Relaxed structures from a DFT study of Si on O's site in Dy2O3 (Ia-3)

They can include metastable forms and reference structures, such as a clean host or a free molecule. Learned potentials proposed many of the starting structures, and made any amorphous part.

A periodic cell (Dy64O95Si, charge +1, atomic moments summing to 0.6 μB), relaxed in r2SCAN:
160
Lattice="-10.5989 -10.5989 0 -10.5989 0 -10.5989 0 -10.5989 -10.5989" pbc="T T T"
O -12.056 -12.001 -20.227
O -14.855 -14.407 -19.848
O -17.262 -16.942 -19.73
Dy -13.009 -10.672 -18.673
Dy -13.594 -15.898 -18.547
Dy -15.919 -13.258 -18.238
Dy -10.618 -7.982 -18.187
O -17.264 -14.851 -17.398
O -14.572 -11.677 -17.415
O -16.886 -19.719 -17.3
O -14.864 -17.394 -17.267
O -11.721 -12.157 -17.321
O -9.205 -9.58 -17.341
O -12.317 -9.334 -17.175
O -19.59 -17.207 -17.05
O -14.412 -14.533 -16.965
Dy -10.732 -10.705 -16.06
Dy -18.389 -18.783 -16.026
Dy -13.253 -18.207 -15.894
Dy -15.876 -15.875 -15.894
Dy -10.608 -15.882 -15.894
Dy -18.52 -13.584 -15.896
Dy -13.304 -12.931 -15.904
Si -10.484 -8.128 -15.054
O -14.426 -19.834 -14.853
O -17.344 -17.247 -14.867
O -12.109 -14.52 -14.854
O -9.139 -11.859 -14.866
O -14.407 -9.245 -14.849
O -11.639 -17.387 -14.533
O -16.937 -14.399 -14.516
O -14.864 -12.096 -14.52
O -14.518 -16.947 -14.395
O -19.811 -14.865 -14.412
O -9.231 -14.807 -14.393
O -11.997 -11.653 -14.446
O -6.763 -9.513 -14.446
O -11.509 -6.893 -14.367
Dy -15.896 -18.543 -13.593
Dy -10.622 -13.23 -13.592
Dy -2.989 -10.606 -13.251
Dy -18.205 -15.909 -13.242
Dy -12.904 -15.896 -13.249
Dy -13.574 -10.594 -13.246
Dy -8.272 -10.617 -13.207
Dy -12.903 -5.298 -13.216
Dy -10.595 -18.549 -12.922
Dy -5.297 -13.259 -12.911
Dy -15.894 -13.249 -12.897
Dy -10.604 -7.89 -12.432
O -11.97 -20.152 -12.124
O -9.227 -16.941 -12.108
O -14.522 -14.855 -12.086
O -17.262 -11.646 -12.087
O -6.697 -11.639 -12.139
O -11.646 -14.388 -11.971
O -20.132 -12.11 -11.975
O -9.558 -12.086 -11.97
O -11.997 -9.582 -11.986
O -14.858 -9.106 -11.962
O -4.262 -9.112 -11.994
O -6.332 -6.798 -11.962
O -9.19 -6.263 -11.956
O -11.638 -3.805 -11.965
O -12.096 -17.27 -11.659
O -17.391 -14.532 -11.638
O -6.788 -14.525 -11.645
O -14.391 -11.972 -11.641
O -3.823 -11.973 -11.641
O -9.073 -9.238 -11.597
O -12.147 -6.615 -11.516
Dy -7.956 -18.214 -10.612
Dy -15.88 -15.892 -10.593
Dy -10.606 -15.914 -10.605
Dy -13.252 -13.597 -10.592
Dy -18.533 -12.906 -10.598
Dy -7.96 -12.92 -10.603
Dy -15.9 -10.611 -10.6
Dy -5.322 -10.585 -10.624
Dy -2.642 -8.288 -10.622
Dy -13.251 -2.993 -10.61
Dy -10.614 -10.653 -10.54
Dy -13.298 -8.32 -10.538
Dy -7.894 -7.571 -10.533
Dy -10.585 -5.223 -10.517
O -9.123 -14.515 -9.584
O -17.394 -9.228 -9.557
O -12.103 -11.984 -9.524
O -6.794 -9.224 -9.541
O -14.418 -6.673 -9.54
O -3.792 -6.676 -9.548
O -9.081 -3.909 -9.511
O -6.357 -12.095 -9.255
O -1.042 -9.108 -9.274
O -9.563 -17.408 -9.237
O -14.848 -14.41 -9.213
O -16.934 -12.102 -9.218
O -3.965 -9.557 -9.165
O -11.636 -9.11 -9.201
O -9.552 -6.787 -9.194
O -11.97 -14.868 -9.096
O -9.226 -11.667 -9.085
O -14.529 -9.568 -9.082
O -6.654 -6.334 -9.072
O -11.979 -4.226 -9.073
O -9.22 -1.028 -9.1
Dy -10.609 -13.26 -8.286
Dy -5.283 -7.958 -8.285
Dy -15.892 -7.941 -8.31
Dy -10.588 -2.64 -8.301
Dy -8.256 -15.872 -8.016
Dy -18.194 -10.613 -7.957
Dy -12.911 -10.609 -7.912
Dy -7.609 -10.599 -7.944
Dy -8.277 -5.29 -7.904
Dy -2.982 -5.31 -7.941
Dy -10.597 -7.947 -7.585
Dy -5.293 -2.66 -7.595
O -14.523 -11.658 -6.769
O -9.224 -9.556 -6.79
O -11.977 -6.34 -6.79
O -1.359 -6.348 -6.755
O -6.667 -4.248 -6.758
O -9.54 -14.386 -6.676
O -11.646 -12.111 -6.658
O -6.339 -9.106 -6.671
O -4.242 -6.818 -6.664
O -9.546 -3.775 -6.654
O -6.804 -11.972 -6.356
O -12.095 -9.235 -6.322
O -9.104 -6.661 -6.319
O -3.795 -3.94 -6.339
O -6.791 -1.373 -6.341
Dy -10.527 -15.839 -5.366
Dy -2.664 -7.699 -5.358
Dy -13.239 -12.93 -5.286
Dy -10.59 -10.61 -5.29
Dy -5.304 -10.609 -5.304
Dy -7.942 -8.292 -5.295
Dy -5.278 -5.305 -5.283
Dy -7.949 -2.964 -5.284
Dy -5.298 -0.024 -5.29
O -9.095 -11.981 -4.253
O -6.776 -6.67 -4.252
O -1.472 -3.986 -4.258
O -9.549 -9.111 -3.933
O -6.341 -3.802 -3.924
O -4.255 -1.508 -3.923
O -11.967 -11.675 -3.794
O -6.667 -9.555 -3.805
O -3.861 -6.38 -3.815
Dy -10.58 -13.259 -2.985
Dy -5.29 -7.957 -2.994
Dy -8.28 -10.604 -2.654
Dy -7.611 -5.298 -2.654
O -3.915 -4.264 -1.528
O -6.343 -6.793 -1.386
O -9.092 -9.228 -1.067
Dy -10.589 -10.59 -0.02
Dy -5.295 -5.311 -0.018

A periodic cell (Dy64O95Si, charge +3, atomic moments summing to 0.6 μB), relaxed in r2SCAN:
160
Lattice="-10.5989 -10.5989 0 -10.5989 0 -10.5989 0 -10.5989 -10.5989" pbc="T T T"
O -12.132 -11.969 -20.129
O -14.879 -14.411 -19.832
O -17.275 -16.933 -19.717
Dy -13.606 -15.895 -18.557
Dy -12.945 -10.59 -18.56
Dy -15.906 -13.258 -18.206
Dy -10.61 -7.925 -18.213
O -17.267 -14.847 -17.398
O -14.544 -11.648 -17.385
O -16.906 -19.711 -17.3
O -14.873 -17.372 -17.28
O -9.197 -9.51 -17.331
O -11.669 -12.111 -17.213
O -19.692 -17.242 -16.981
O -14.386 -14.5 -16.947
O -12.072 -9.257 -16.927
Dy -10.544 -10.638 -16.079
Dy -18.412 -18.748 -16.012
Dy -13.271 -18.206 -15.904
Dy -15.888 -15.865 -15.893
Dy -18.568 -13.582 -15.902
Dy -13.325 -12.918 -15.915
O -17.344 -17.23 -14.871
O -12.105 -14.489 -14.852
O -14.469 -9.226 -14.878
O -14.416 -19.821 -14.848
O -9.121 -11.955 -14.828
O -11.665 -17.381 -14.536
O -16.96 -14.387 -14.526
O -14.902 -12.108 -14.53
O -6.696 -9.503 -14.452
O -11.642 -6.798 -14.541
O -14.526 -16.932 -14.402
O -19.839 -14.854 -14.413
O -9.213 -14.916 -14.429
O -12.005 -11.581 -14.176
Dy -15.886 -18.519 -13.588
Dy -10.598 -13.469 -13.64
Dy -18.21 -15.886 -13.263
Si -11.001 -10.582 -13.261
Dy -3.007 -10.602 -13.253
Dy -8.192 -10.522 -13.295
Dy -12.933 -5.291 -13.265
Dy -12.932 -15.925 -13.234
Dy -13.915 -10.611 -13.233
Dy -10.619 -18.553 -12.915
Dy -15.953 -13.284 -12.875
Dy -5.317 -13.266 -12.928
Dy -10.539 -7.76 -12.923
O -10.177 -11.675 -12.261
O -11.995 -9.743 -12.199
O -11.996 -20.153 -12.089
O -9.246 -16.941 -12.096
O -14.517 -14.842 -12.084
O -6.819 -11.679 -12.08
O -17.302 -11.642 -12.085
O -9.224 -6.266 -12.059
O -11.602 -14.423 -11.972
O -20.186 -12.096 -11.958
O -14.904 -9.094 -11.966
O -4.285 -9.106 -11.97
O -6.346 -6.777 -11.978
O -11.68 -3.82 -11.967
O -3.869 -11.97 -11.651
O -9.127 -9.179 -11.694
O -12.078 -6.737 -11.68
O -12.12 -17.275 -11.645
O -17.415 -14.524 -11.633
O -6.806 -14.533 -11.639
O -14.49 -11.983 -11.603
Dy -7.97 -18.212 -10.605
Dy -15.896 -15.886 -10.591
Dy -10.617 -15.933 -10.581
Dy -13.244 -13.564 -10.601
Dy -18.588 -12.91 -10.593
Dy -15.968 -10.607 -10.55
Dy -5.307 -10.569 -10.603
Dy -0.025 -10.593 -10.595
Dy -13.329 -8.263 -10.589
Dy -2.666 -8.289 -10.601
Dy -7.94 -7.57 -10.596
Dy -10.629 -5.281 -10.569
Dy -13.28 -2.981 -10.604
Dy -7.848 -12.959 -10.504
Dy -10.548 -10.478 -10.349
O -9.117 -14.518 -9.573
O -6.829 -9.229 -9.57
O -14.398 -6.673 -9.579
O -3.82 -6.672 -9.551
O -12.072 -11.915 -9.546
O -17.43 -9.223 -9.535
O -9.144 -3.924 -9.541
O -9.559 -17.397 -9.226
O -14.843 -14.382 -9.234
O -16.985 -12.095 -9.211
O -6.339 -12.12 -9.233
O -9.196 -11.675 -9.165
O -1.075 -9.095 -9.21
O -11.714 -9.029 -9.239
O -9.571 -6.802 -9.228
O -11.985 -14.834 -9.105
O -3.963 -9.565 -9.106
O -14.554 -9.539 -9.112
O -6.682 -6.333 -9.105
O -12.002 -4.245 -9.102
O -9.263 -1.033 -9.067
Dy -10.626 -13.265 -8.284
Dy -15.916 -7.932 -8.3
Dy -5.315 -7.932 -8.291
Dy -10.623 -2.66 -8.289
Dy -8.286 -15.881 -7.966
Dy -8.303 -5.295 -7.952
Dy -3.001 -5.3 -7.951
Dy -18.214 -10.609 -7.944
Dy -12.96 -10.593 -7.923
Dy -7.612 -10.578 -7.939
Dy -10.623 -7.927 -7.596
Dy -5.31 -2.66 -7.614
O -14.547 -11.651 -6.799
O -9.261 -9.57 -6.839
O -1.381 -6.358 -6.802
O -11.993 -6.335 -6.802
O -6.688 -4.253 -6.796
O -9.561 -14.394 -6.685
O -11.672 -12.097 -6.68
O -6.378 -9.103 -6.686
O -4.257 -6.81 -6.674
O -9.571 -3.794 -6.663
O -6.817 -11.968 -6.372
O -12.12 -9.223 -6.355
O -9.128 -6.675 -6.354
O -3.822 -3.935 -6.35
O -6.811 -1.37 -6.33
Dy -10.601 -15.887 -5.314
Dy -13.263 -12.92 -5.298
Dy -15.889 -10.605 -5.314
Dy -10.627 -10.609 -5.299
Dy -5.36 -10.588 -5.336
Dy -7.984 -8.295 -5.302
Dy -2.659 -7.623 -5.301
Dy -10.614 -5.332 -5.338
Dy -5.305 -5.308 -5.315
Dy -7.936 -3.002 -5.312
O -9.126 -11.974 -4.255
O -6.814 -6.684 -4.27
O -1.513 -3.939 -4.257
O -9.581 -9.104 -3.941
O -6.358 -3.823 -3.928
O -4.281 -1.499 -3.93
O -11.993 -11.655 -3.805
O -6.697 -9.562 -3.812
O -3.935 -6.355 -3.817
Dy -10.617 -13.254 -2.986
Dy -5.347 -7.923 -3.021
Dy -7.606 -5.332 -2.651
Dy -8.318 -10.603 -2.649
O -3.951 -4.251 -1.519
O -6.359 -6.801 -1.381
O -9.13 -9.227 -1.047
Dy -5.309 -5.306 -0.016

A periodic cell (Dy64O95Si, charge +6), relaxed in r2SCAN:
160
Lattice="-10.5989 -10.5989 0 -10.5989 0 -10.5989 0 -10.5989 -10.5989" pbc="T T T"
O -12.123 -11.984 -20.131
O -14.865 -14.417 -19.822
O -17.271 -16.941 -19.702
Dy -12.962 -10.61 -18.583
Dy -13.601 -15.904 -18.545
Dy -15.915 -13.275 -18.206
Dy -10.613 -7.933 -18.211
O -17.265 -14.863 -17.377
O -14.545 -11.674 -17.389
O -16.913 -19.672 -17.292
O -14.868 -17.381 -17.264
O -9.176 -9.521 -17.283
O -11.685 -12.158 -17.249
O -19.709 -17.262 -16.93
O -14.392 -14.524 -16.936
O -12.059 -9.294 -16.914
Dy -10.555 -10.712 -16.166
Dy -18.389 -18.779 -16.035
Dy -13.338 -12.96 -15.956
Dy -13.262 -18.201 -15.889
Dy -15.892 -15.885 -15.886
Dy -18.549 -13.585 -15.877
O -9.146 -12.104 -14.917
O -14.429 -9.238 -14.87
O -14.421 -19.813 -14.837
O -17.372 -17.245 -14.844
O -12.068 -14.455 -14.831
O -11.646 -6.757 -14.588
O -11.661 -17.371 -14.527
O -16.938 -14.389 -14.506
O -14.812 -12.094 -14.512
O -6.726 -9.476 -14.481
O -14.52 -16.926 -14.378
O -9.205 -14.952 -14.432
O -19.847 -14.892 -14.381
O -11.793 -11.423 -14.15
O -9.856 -9.54 -14.015
Dy -15.866 -18.51 -13.573
Dy -10.559 -13.513 -13.645
Dy -7.957 -10.91 -13.601
Dy -18.182 -15.864 -13.253
Dy -12.98 -5.232 -13.283
Dy -12.913 -15.926 -13.228
Dy -13.824 -10.6 -13.245
Si -10.828 -10.558 -13.177
Dy -2.996 -10.602 -13.241
Dy -10.696 -7.617 -12.983
Dy -10.605 -18.558 -12.912
Dy -15.92 -13.261 -12.874
Dy -5.274 -13.311 -12.919
O -9.874 -11.501 -12.241
O -11.75 -9.643 -12.193
O -11.991 -20.148 -12.079
O -9.234 -16.949 -12.079
O -14.487 -14.828 -12.073
O -6.768 -11.739 -12.075
O -17.262 -11.639 -12.075
O -9.177 -6.463 -12.085
O -14.804 -9.101 -11.967
O -4.292 -9.117 -11.964
O -6.31 -6.753 -11.963
O -11.668 -3.837 -11.964
O -11.554 -14.374 -11.943
O -20.162 -12.101 -11.944
O -12.125 -6.701 -11.697
O -12.115 -17.262 -11.636
O -17.387 -14.52 -11.626
O -6.801 -14.549 -11.636
O -14.408 -11.964 -11.613
O -3.853 -11.983 -11.648
Dy -7.96 -18.23 -10.597
Dy -15.844 -15.863 -10.6
Dy -10.596 -15.949 -10.565
Dy -5.317 -15.912 -10.593
Dy -13.245 -13.596 -10.593
Dy -18.561 -12.905 -10.592
Dy -15.931 -10.61 -10.552
Dy -5.292 -10.599 -10.609
Dy -0.015 -10.593 -10.596
Dy -2.658 -8.287 -10.602
Dy -10.623 -5.267 -10.562
Dy -13.271 -2.989 -10.591
Dy -7.833 -12.995 -10.476
Dy -13.33 -8.237 -10.541
Dy -7.818 -7.454 -10.5
Dy -10.675 -10.633 -10.216
O -6.944 -9.264 -9.676
O -14.396 -6.671 -9.559
O -9.129 -3.945 -9.571
O -9.098 -14.537 -9.535
O -12.102 -11.94 -9.508
O -17.4 -9.237 -9.531
O -3.816 -6.674 -9.542
O -9.547 -17.412 -9.204
O -14.831 -14.382 -9.225
O -16.957 -12.09 -9.196
O -6.344 -12.124 -9.22
O -11.682 -9.05 -9.233
O -1.086 -9.109 -9.198
O -9.555 -6.821 -9.241
O -11.973 -14.842 -9.089
O -9.214 -11.713 -9.134
O -3.989 -9.574 -9.103
O -14.529 -9.527 -9.095
O -6.662 -6.33 -9.103
O -11.982 -4.285 -9.119
O -9.249 -1.04 -9.043
Dy -15.908 -7.923 -8.299
Dy -5.283 -7.946 -8.279
Dy -10.615 -2.679 -8.317
Dy -10.614 -13.321 -8.228
Dy -18.194 -10.623 -7.952
Dy -8.271 -15.908 -7.945
Dy -12.976 -10.58 -7.858
Dy -7.615 -10.6 -7.923
Dy -8.317 -5.297 -7.943
Dy -2.991 -5.303 -7.948
Dy -10.605 -7.939 -7.578
Dy -5.296 -2.674 -7.607
O -14.547 -11.651 -6.795
O -9.255 -9.585 -6.831
O -1.381 -6.373 -6.807
O -11.986 -6.35 -6.8
O -6.672 -4.284 -6.829
O -9.538 -14.398 -6.664
O -11.678 -12.103 -6.671
O -6.365 -9.128 -6.714
O -4.258 -6.829 -6.686
O -9.57 -3.831 -6.694
O -6.811 -11.979 -6.354
O -9.118 -6.686 -6.354
O -12.115 -9.224 -6.339
O -3.813 -3.942 -6.342
O -6.809 -1.364 -6.275
Dy -7.915 -3.093 -5.365
Dy -10.615 -15.837 -5.345
Dy -13.263 -12.92 -5.281
Dy -15.826 -10.587 -5.348
Dy -10.614 -10.618 -5.275
Dy -5.341 -10.598 -5.332
Dy -7.965 -8.309 -5.297
Dy -2.676 -7.633 -5.335
Dy -10.61 -5.358 -5.342
Dy -5.297 -5.325 -5.314
O -6.793 -6.699 -4.265
O -1.516 -3.922 -4.254
O -9.12 -11.986 -4.238
O -9.561 -9.109 -3.935
O -6.353 -3.831 -3.928
O -4.308 -1.479 -3.926
O -11.994 -11.659 -3.795
O -6.67 -9.572 -3.815
O -3.921 -6.366 -3.838
Dy -10.606 -13.246 -2.967
Dy -5.326 -7.938 -3.012
Dy -8.298 -10.604 -2.638
Dy -7.594 -5.363 -2.641
O -3.945 -4.266 -1.499
O -6.335 -6.823 -1.368
O -9.123 -9.234 -1.04

A periodic cell (Dy64O95Si, charge +5, atomic moments summing to 0.5 μB), relaxed in r2SCAN:
160
Lattice="-10.5989 -10.5989 0 -10.5989 0 -10.5989 0 -10.5989 -10.5989" pbc="T T T"
O -12.122 -11.977 -20.133
O -14.871 -14.416 -19.821
O -17.269 -16.943 -19.703
Dy -12.953 -10.605 -18.577
Dy -13.601 -15.899 -18.543
Dy -15.904 -13.266 -18.194
Dy -10.61 -7.932 -18.212
O -17.264 -14.858 -17.381
O -14.54 -11.659 -17.382
O -16.907 -19.68 -17.296
O -14.873 -17.376 -17.264
O -9.17 -9.517 -17.31
O -11.69 -12.16 -17.246
O -19.703 -17.261 -16.937
O -14.39 -14.519 -16.928
O -12.047 -9.292 -16.921
Dy -10.527 -10.715 -16.168
Dy -18.387 -18.785 -16.045
Dy -13.27 -18.212 -15.892
Dy -15.894 -15.879 -15.882
Dy -18.554 -13.582 -15.882
Dy -13.334 -12.944 -15.932
O -17.379 -17.245 -14.851
O -9.106 -12.054 -14.855
O -14.449 -9.232 -14.88
O -14.438 -19.821 -14.841
O -12.076 -14.469 -14.836
O -11.608 -6.775 -14.556
O -11.665 -17.378 -14.53
O -16.944 -14.386 -14.511
O -14.858 -12.099 -14.519
O -6.753 -9.489 -14.485
O -14.529 -16.934 -14.379
O -19.841 -14.874 -14.396
O -9.201 -14.949 -14.433
O -11.889 -11.482 -14.2
O -10.04 -9.565 -14.12
Dy -15.886 -18.515 -13.577
Dy -10.562 -13.506 -13.646
Dy -8.05 -10.755 -13.428
Dy -12.956 -5.251 -13.272
Dy -18.187 -15.858 -13.248
Dy -12.919 -15.928 -13.229
Dy -13.881 -10.6 -13.245
Si -10.95 -10.583 -13.221
Dy -3.003 -10.603 -13.244
Dy -10.609 -18.558 -12.913
Dy -15.931 -13.27 -12.871
Dy -5.285 -13.301 -12.922
Dy -10.639 -7.652 -12.92
O -10.034 -11.562 -12.282
O -11.873 -9.673 -12.233
O -11.992 -20.15 -12.085
O -9.236 -16.949 -12.085
O -14.495 -14.834 -12.076
O -6.776 -11.742 -12.065
O -17.276 -11.639 -12.081
O -9.196 -6.346 -12.07
O -11.569 -14.395 -11.953
O -14.85 -9.1 -11.964
O -4.292 -9.111 -11.967
O -6.327 -6.759 -11.966
O -11.668 -3.826 -11.961
O -20.167 -12.1 -11.948
O -12.11 -6.713 -11.679
O -12.113 -17.267 -11.639
O -6.795 -14.557 -11.636
O -17.393 -14.515 -11.623
O -14.436 -11.973 -11.606
O -3.855 -11.98 -11.649
Dy -7.962 -18.225 -10.601
Dy -15.865 -15.876 -10.592
Dy -10.599 -15.946 -10.572
Dy -13.245 -13.589 -10.591
Dy -18.569 -12.905 -10.592
Dy -15.947 -10.613 -10.553
Dy -5.291 -10.584 -10.598
Dy -0.019 -10.594 -10.597
Dy -2.659 -8.29 -10.602
Dy -13.338 -8.246 -10.553
Dy -15.908 -5.316 -10.6
Dy -10.617 -5.264 -10.554
Dy -13.271 -2.984 -10.593
Dy -7.816 -13.002 -10.465
Dy -7.862 -7.516 -10.538
Dy -10.623 -10.58 -10.265
O -6.858 -9.237 -9.598
O -14.395 -6.672 -9.559
O -9.128 -3.934 -9.554
O -9.101 -14.539 -9.542
O -12.078 -11.928 -9.531
O -17.408 -9.231 -9.534
O -3.813 -6.674 -9.546
O -9.547 -17.409 -9.209
O -14.834 -14.388 -9.226
O -16.963 -12.098 -9.206
O -6.33 -12.118 -9.213
O -9.202 -11.702 -9.152
O -11.699 -9.05 -9.238
O -1.077 -9.103 -9.205
O -9.554 -6.811 -9.235
O -11.972 -14.843 -9.094
O -3.97 -9.57 -9.104
O -14.538 -9.539 -9.102
O -6.674 -6.341 -9.11
O -11.99 -4.268 -9.105
O -9.254 -1.035 -9.049
Dy -15.9 -7.928 -8.302
Dy -5.292 -7.943 -8.282
Dy -10.617 -2.676 -8.308
Dy -10.614 -13.304 -8.249
Dy -18.194 -10.625 -7.963
Dy -8.275 -15.904 -7.946
Dy -12.972 -10.59 -7.881
Dy -7.609 -10.586 -7.926
Dy -8.302 -5.298 -7.944
Dy -2.99 -5.306 -7.947
Dy -10.614 -7.933 -7.589
Dy -5.3 -2.677 -7.612
O -14.552 -11.653 -6.794
O -9.258 -9.577 -6.834
O -1.375 -6.372 -6.8
O -11.992 -6.347 -6.798
O -6.667 -4.281 -6.813
O -9.541 -14.398 -6.67
O -11.672 -12.102 -6.677
O -6.371 -9.113 -6.696
O -4.245 -6.83 -6.678
O -9.565 -3.813 -6.678
O -6.815 -11.976 -6.359
O -9.121 -6.683 -6.356
O -12.121 -9.227 -6.346
O -3.81 -3.941 -6.345
O -6.809 -1.371 -6.317
Dy -10.609 -15.847 -5.334
Dy -13.259 -12.918 -5.289
Dy -15.856 -10.61 -5.333
Dy -10.617 -10.613 -5.284
Dy -5.355 -10.594 -5.338
Dy -7.973 -8.303 -5.299
Dy -2.658 -7.634 -5.319
Dy -10.609 -5.351 -5.342
Dy -5.289 -5.326 -5.313
Dy -7.909 -3.061 -5.339
O -6.794 -6.698 -4.269
O -1.514 -3.929 -4.254
O -9.122 -11.979 -4.244
O -9.568 -9.105 -3.938
O -6.342 -3.841 -3.927
O -4.296 -1.49 -3.929
O -11.993 -11.655 -3.798
O -6.681 -9.567 -3.811
O -3.911 -6.368 -3.827
Dy -10.609 -13.246 -2.974
Dy -5.334 -7.932 -3.018
Dy -8.307 -10.602 -2.643
Dy -7.592 -5.359 -2.647
O -3.941 -4.265 -1.501
O -6.341 -6.82 -1.37
O -9.124 -9.231 -1.042

A periodic cell (Dy32O47Si, charge +4), relaxed in r2SCAN:
80
Lattice="0 0 -10.5989 0 10.5989 0 10.5989 0 0" pbc="T T T"
Dy 7.914 2.263 -10.574
Dy 2.725 2.988 -10.585
Dy 0.01 5.331 -10.556
Dy 2.713 8.261 -10.594
Dy 0.043 10.527 -10.572
O 3.83 1.356 -9.577
O 6.805 3.898 -9.573
O 1.548 6.671 -9.554
O 9.107 9.187 -9.571
O 6.349 6.777 -9.246
O 4.29 9.084 -9.235
O 6.689 0.993 -9.123
O 9.521 1.412 -9.099
O 1.128 3.825 -9.102
O 3.955 4.256 -9.121
O 9.248 6.34 -9.083
O 1.393 9.528 -9.075
Dy 5.329 2.632 -8.342
Dy 0.023 7.921 -8.321
Dy 2.402 5.396 -8.061
Dy 8.233 10.446 -8.074
Dy 7.601 5.289 -7.979
Dy 3.043 10.565 -7.976
Dy 0.011 2.637 -7.703
Dy 5.321 7.925 -7.62
O 9.203 4.207 -6.816
O 3.945 6.327 -6.782
O 6.693 9.527 -6.782
O 1.452 1.048 -6.749
O 4.379 1.439 -6.712
O 6.285 3.813 -6.694
O 1.08 6.744 -6.701
O 9.551 9.096 -6.714
O 6.833 6.66 -6.351
O 3.81 9.196 -6.349
O 9.607 1.684 -5.725
O 1.052 3.564 -5.734
Dy 2.935 2.261 -5.367
Dy 10.49 5.508 -5.366
Dy 0.133 10.307 -5.399
Dy 7.764 3.023 -5.32
Dy 5.328 5.345 -5.288
Dy 2.708 7.581 -5.278
Dy 7.93 8.27 -5.277
Dy 5.323 10.511 -5.293
Si 0.108 2.545 -4.766
O 6.787 1.347 -4.301
O 3.848 3.928 -4.304
O 9.057 6.64 -4.189
O 1.58 9.238 -4.193
O 9.699 3.636 -3.95
O 4.257 6.782 -3.915
O 6.384 9.083 -3.915
O 3.859 1.052 -3.822
O 6.739 4.222 -3.8
O 1.334 6.34 -3.835
O 9.308 9.53 -3.84
Dy 5.316 2.632 -2.968
Dy 0.019 7.927 -2.92
Dy 2.976 5.284 -2.657
Dy 7.665 10.584 -2.66
Dy 8.28 5.301 -2.574
Dy 2.403 10.512 -2.554
Dy 5.332 7.92 -2.312
Dy 10.595 2.659 -1.997
O 6.703 6.317 -1.512
O 3.959 9.525 -1.503
O 9.249 1.011 -1.401
O 6.375 1.475 -1.396
O 4.259 3.786 -1.398
O 1.39 4.259 -1.399
O 9.575 6.762 -1.341
O 1.084 9.081 -1.334
O 1.516 1.351 -1.065
O 3.821 6.644 -1.06
O 6.831 9.213 -1.065
O 9.123 3.914 -0.983
Dy 5.321 5.282 -0.025
Dy 7.939 7.584 -0.008
Dy 5.329 10.571 -0.019
